Hf4SnS5Se5 (P3m1)

This crystal was derived from Hf4ZrS5Se5 (P3m1; itself made from HfSe2 by substitution) by replacing Zr by Sn.

We optimised the atoms and lattice with plane-wave r2SCAN+D3(BJ) in our DFT code, keeping the symmetry. We then ran r2SCAN+rVV10+SOC (our DFT code) on the result. For comparison we relaxed it with the hybrid HSE06+D3 (VASP) and rVV10 (our DFT code).

Computing times, on virtual CPUs of a shared AMD EPYC server
Method | k-points | One run
r2SCAN+D3(BJ) (our DFT code) | 8×8×1 | 79 s on 1 CPU
r2SCAN+D3(BJ) (VASP) | 8×8×1 | not given
rVV10 (our DFT code) | 8×8×1 | 48 s on 1 CPU
r2SCAN+rVV10+SOC (our DFT code) | 8×8×1 | 79 s on 4 CPUs
HSE06+D3 (VASP) | 4×4×1 | not given
r2SCANh (VASP) | 4×4×1 | not given
One run is the wall time to compute the 15-atom cell from scratch, at fixed geometry with those k-points, plus any analysis of its bands, orbitals and charges, which differs between methods. Semilocal runs correct the energies, forces and stresses of HSE06+D3 (VASP) for a coarse k-mesh, and a single run's time leaves them out.

The formation energy's elemental references include the S8 molecule. HSE06+D3 (VASP): In tests on layered crystals, this functional mostly had a layer's own lattice within 1%, but put the layers 2 to 3% too far apart. The HSE06+D3 k-mesh is coarse, which can put its gap about 0.05 eV off.

The crystal is trigonal (P3m1). Its primitive cell in extended XYZ format, in Å:
15
Lattice="3.7002 0 0 -1.8501 3.2045 0 0 0 30.3046" pbc="T T T"
S 0 2.136 1.499
S 1.85 1.068 10.761
S 1.85 1.068 16.572
S 0 2.136 13.569
S 1.85 1.068 22.737
Se 1.85 1.068 4.551
Se 0 2.136 7.707
Se 0 2.136 19.633
Se 1.85 1.068 28.824
Se 0 2.136 25.718
Sn 0 0 18.026
Hf 0 0 0.12
Hf 0 0 6.13
Hf 0 0 12.166
Hf 0 0 24.119

Sn has 3 S at 2.58 and 3 Se at 2.67 Å.

Property | Method and value
Band gap (eV) | r2SCAN+D3(BJ) gives 0.54, HSE06+D3 gives 0.94, rVV10 gives 0.16, r2SCAN+rVV10+SOC gives 0.34
Formation energy (eV/atom) | r2SCAN+D3(BJ) gives −1.475, rVV10 gives −1.261
Volume per atom (Å³) | r2SCAN+D3(BJ) gives 23.96, HSE06+D3 gives 24.33, rVV10 gives 24.49
Harmonic-mean electron mass (m_e) | r2SCAN+D3(BJ) gives 0.518
Harmonic-mean hole mass (m_e) | r2SCAN+D3(BJ) gives 0.29

In r2SCAN+D3(BJ) the gap is indirect; the valence edge is mainly Se p.

At 0 K, the machine-learned potential SevenNet-0+D3(BJ) finds no imaginary vibration in a supercell of 60 atoms.